Relaxed structures: Ti2AlC

In Ti2AlC, one Al atom in 8 was replaced by V, W or Ir. All runs used one cell of 32 atoms, in which the atoms and the lattice relaxed.

V substituting for Al in Ti2AlC (P63/mmc), 1 in 8, spin-polarized, relaxed in r2SCAN:
{"group": "P-6m2", "cell": {"a": 6.092, "c": 13.764}, "sites": [["Al", "1f", "2/3", "1/3", 0.5], ["Al", "3j", 0.0008, 0.5004, 0], ["Al", "3k", 0.1667, 0.3334, 0.5], ["C", "2h", "1/3", "2/3", 0.251], ["C", "6n", 0.333, 0.1665, 0.2508], ["Ti", "2g", 0, 0, 0.3348], ["Ti", "2i", "2/3", "1/3", 0.1651], ["Ti", "6n", 0.1662, 0.3325, 0.1665], ["Ti", "6n", 0.5004, 0.0007, 0.3339], ["V", "1a", 0, 0, 0]]}

V substituting for Al in Ti2AlC (P63/mmc), 1 in 8, spin-polarized, relaxed in PBEsol:
{"group": "P-6m2", "cell": {"a": 6.047, "c": 13.671}, "sites": [["Al", "1f", "2/3", "1/3", 0.5], ["Al", "3j", 0.0003, 0.5001, 0], ["Al", "3k", 0.1667, 0.3335, 0.5], ["C", "2h", "1/3", "2/3", 0.25], ["C", "6n", 0.333, 0.1665, 0.2506], ["Ti", "2g", 0, 0, 0.3345], ["Ti", "2i", "2/3", "1/3", 0.1647], ["Ti", "6n", 0.1657, 0.3314, 0.1657], ["Ti", "6n", 0.5001, 0.0001, 0.3334], ["V", "1a", 0, 0, 0]]}

V substituting for Al in Ti2AlC (P63/mmc), 1 in 8, spin-polarized, relaxed in r2SCAN+D3(BJ)-ATM:
{"group": "P-6m2", "cell": {"a": 6.07, "c": 13.712}, "sites": [["Al", "1f", "2/3", "1/3", 0.5], ["Al", "3j", 0.0008, 0.5004, 0], ["Al", "3k", 0.1667, 0.3334, 0.5], ["C", "2h", "1/3", "2/3", 0.251], ["C", "6n", 0.333, 0.1665, 0.2508], ["Ti", "2g", 0, 0, 0.3351], ["Ti", "2i", "2/3", "1/3", 0.1647], ["Ti", "6n", 0.1662, 0.3324, 0.1661], ["Ti", "6n", 0.5003, 0.0007, 0.3342], ["V", "1a", 0, 0, 0]]}

V substituting for Al in Ti2AlC (P63/mmc), 1 in 8, spin-polarized, relaxed in HSEsol (doubtful):
{"group": "P-6m2", "cell": {"a": 6.028, "c": 13.672}, "sites": [["Al", "1f", "2/3", "1/3", 0.5], ["Al", "3j", 0.0043, 0.5022, 0], ["Al", "3k", 0.1665, 0.3331, 0.5], ["C", "2h", "1/3", "2/3", 0.2508], ["C", "6n", 0.333, 0.1665, 0.2516], ["Ti", "2g", 0, 0, 0.3349], ["Ti", "2i", "2/3", "1/3", 0.1667], ["Ti", "6n", 0.1654, 0.3307, 0.1674], ["Ti", "6n", 0.5001, 0.0002, 0.3337], ["V", "1a", 0, 0, 0]]}

V substituting for Al in Ti2AlC (P63/mmc), 1 in 8, spin-polarized, relaxed in HSE06 (doubtful):
{"group": "P-6m2", "cell": {"a": 6.068, "c": 13.758}, "sites": [["Al", "1f", "2/3", "1/3", 0.5], ["Al", "3j", 0.0046, 0.5023, 0], ["Al", "3k", 0.1665, 0.3331, 0.5], ["C", "2h", "1/3", "2/3", 0.251], ["C", "6n", 0.333, 0.1665, 0.2517], ["Ti", "2g", 0, 0, 0.335], ["Ti", "2i", "2/3", "1/3", 0.1669], ["Ti", "6n", 0.1654, 0.3307, 0.1678], ["Ti", "6n", 0.5002, 0.0003, 0.3338], ["V", "1a", 0, 0, 0]]}

W substituting for Al in Ti2AlC (P63/mmc), 1 in 8, relaxed in r2SCAN:
{"group": "P-6m2", "cell": {"a": 6.076, "c": 13.742}, "sites": [["Al", "1f", "2/3", "1/3", 0.5], ["Al", "3j", 0.0055, 0.5027, 0], ["Al", "3k", 0.1667, 0.3335, 0.5], ["C", "2h", "1/3", "2/3", 0.2508], ["C", "6n", 0.3333, 0.1666, 0.2506], ["Ti", "2g", 0, 0, 0.3347], ["Ti", "2i", "2/3", "1/3", 0.1635], ["Ti", "6n", 0.0001, 0.5, 0.3335], ["Ti", "6n", 0.1653, 0.3305, 0.1643], ["W", "1a", 0, 0, 0]]}

W substituting for Al in Ti2AlC (P63/mmc), 1 in 8, relaxed in PBEsol:
{"group": "P-6m2", "cell": {"a": 6.036, "c": 13.648}, "sites": [["Al", "1f", "2/3", "1/3", 0.5], ["Al", "3j", 0.0018, 0.5009, 0], ["Al", "3k", 0.1668, 0.3337, 0.5], ["C", "2h", "1/3", "2/3", 0.2498], ["C", "6n", 0.333, 0.1665, 0.2502], ["Ti", "2g", 0, 0, 0.3344], ["Ti", "2i", "2/3", "1/3", 0.1638], ["Ti", "6n", 0.0003, 0.5002, 0.333], ["Ti", "6n", 0.1652, 0.3304, 0.1636], ["W", "1a", 0, 0, 0]]}

W substituting for Al in Ti2AlC (P63/mmc), 1 in 8, relaxed in r2SCAN+D3(BJ)-ATM:
{"group": "P-6m2", "cell": {"a": 6.055, "c": 13.692}, "sites": [["Al", "1f", "2/3", "1/3", 0.5], ["Al", "3j", 0.0053, 0.5026, 0], ["Al", "3k", 0.1668, 0.3335, 0.5], ["C", "2h", "1/3", "2/3", 0.2508], ["C", "6n", 0.3333, 0.1666, 0.2506], ["Ti", "2g", 0, 0, 0.335], ["Ti", "2i", "2/3", "1/3", 0.1631], ["Ti", "6n", 0, 0.5, 0.3338], ["Ti", "6n", 0.1654, 0.3308, 0.1639], ["W", "1a", 0, 0, 0]]}

W substituting for Al in Ti2AlC (P63/mmc), 1 in 8, relaxed in HSEsol:
{"group": "P-6m2", "cell": {"a": 6.016, "c": 13.632}, "sites": [["Al", "1f", "2/3", "1/3", 0.5], ["Al", "3j", 0.0063, 0.5031, 0], ["Al", "3k", 0.1663, 0.3326, 0.5], ["C", "2h", "1/3", "2/3", 0.2509], ["C", "6n", 0.3333, 0.1666, 0.2511], ["Ti", "2g", 0, 0, 0.3346], ["Ti", "2i", "2/3", "1/3", 0.1645], ["Ti", "6n", 0.0002, 0.5001, 0.3333], ["Ti", "6n", 0.165, 0.33, 0.1653], ["W", "1a", 0, 0, 0]]}

W substituting for Al in Ti2AlC (P63/mmc), 1 in 8, relaxed in HSE06:
{"group": "P-6m2", "cell": {"a": 6.055, "c": 13.715}, "sites": [["Al", "1f", "2/3", "1/3", 0.5], ["Al", "3j", 0.0074, 0.5037, 0], ["Al", "3k", 0.1662, 0.3325, 0.5], ["C", "2h", "1/3", "2/3", 0.2511], ["C", "6n", 0.3334, 0.1667, 0.2512], ["Ti", "2g", 0, 0, 0.3346], ["Ti", "2i", "2/3", "1/3", 0.1647], ["Ti", "6n", 0.0003, 0.5001, 0.3333], ["Ti", "6n", 0.165, 0.3299, 0.1655], ["W", "1a", 0, 0, 0]]}

Ir substituting for Al in Ti2AlC (P63/mmc), 1 in 8, relaxed in r2SCAN:
{"group": "P-6m2", "cell": {"a": 6.077, "c": 13.693}, "sites": [["Al", "1f", "2/3", "1/3", 0.5], ["Al", "3j", 0.5058, 0.0116, 0], ["Al", "3k", 0.1669, 0.3338, 0.5], ["C", "2h", "1/3", "2/3", 0.2482], ["C", "6n", 0.3321, 0.1661, 0.2494], ["Ir", "1a", 0, 0, 0], ["Ti", "2g", 0, 0, 0.3341], ["Ti", "2i", "2/3", "1/3", 0.1661], ["Ti", "6n", 0.001, 0.5005, 0.3328], ["Ti", "6n", 0.1643, 0.3287, 0.1625]]}

Ir substituting for Al in Ti2AlC (P63/mmc), 1 in 8, relaxed in PBEsol:
{"group": "P-6m2", "cell": {"a": 6.04, "c": 13.615}, "sites": [["Al", "1f", "2/3", "1/3", 0.5], ["Al", "3j", 0.5058, 0.0115, 0], ["Al", "3k", 0.1667, 0.3335, 0.5], ["C", "2h", "1/3", "2/3", 0.2479], ["C", "6n", 0.3321, 0.166, 0.2493], ["Ir", "1a", 0, 0, 0], ["Ti", "2g", 0, 0, 0.3338], ["Ti", "2i", "2/3", "1/3", 0.1663], ["Ti", "6n", 0.001, 0.5005, 0.3326], ["Ti", "6n", 0.1644, 0.3289, 0.1629]]}

Ir substituting for Al in Ti2AlC (P63/mmc), 1 in 8, relaxed in r2SCAN+D3(BJ)-ATM:
{"group": "P-6m2", "cell": {"a": 6.057, "c": 13.643}, "sites": [["Al", "1f", "2/3", "1/3", 0.5], ["Al", "3j", 0.5057, 0.0115, 0], ["Al", "3k", 0.167, 0.3339, 0.5], ["C", "2h", "1/3", "2/3", 0.2483], ["C", "6n", 0.3321, 0.1661, 0.2494], ["Ir", "1a", 0, 0, 0], ["Ti", "2g", 0, 0, 0.3345], ["Ti", "2i", "2/3", "1/3", 0.1658], ["Ti", "6n", 0.0009, 0.5004, 0.3332], ["Ti", "6n", 0.1645, 0.3289, 0.1623]]}

Ir substituting for Al in Ti2AlC (P63/mmc), 1 in 8, relaxed in HSEsol:
{"group": "P-6m2", "cell": {"a": 6.013, "c": 13.578}, "sites": [["Al", "1f", "2/3", "1/3", 0.5], ["Al", "3j", 0.5054, 0.0109, 0], ["Al", "3k", 0.1666, 0.3332, 0.5], ["C", "2h", "1/3", "2/3", 0.2483], ["C", "6n", 0.3323, 0.1661, 0.2496], ["Ir", "1a", 0, 0, 0], ["Ti", "2g", 0, 0, 0.3339], ["Ti", "2i", "2/3", "1/3", 0.1665], ["Ti", "6n", 0.001, 0.5005, 0.3326], ["Ti", "6n", 0.164, 0.328, 0.1629]]}

Ir substituting for Al in Ti2AlC (P63/mmc), 1 in 8, relaxed in HSE06:
{"group": "P-6m2", "cell": {"a": 6.051, "c": 13.654}, "sites": [["Al", "1f", "2/3", "1/3", 0.5], ["Al", "3j", 0.5057, 0.0115, 0], ["Al", "3k", 0.1666, 0.3332, 0.5], ["C", "2h", "1/3", "2/3", 0.2484], ["C", "6n", 0.3323, 0.1662, 0.2497], ["Ir", "1a", 0, 0, 0], ["Ti", "2g", 0, 0, 0.3339], ["Ti", "2i", "2/3", "1/3", 0.1666], ["Ti", "6n", 0.001, 0.5005, 0.3326], ["Ti", "6n", 0.164, 0.328, 0.163]]}
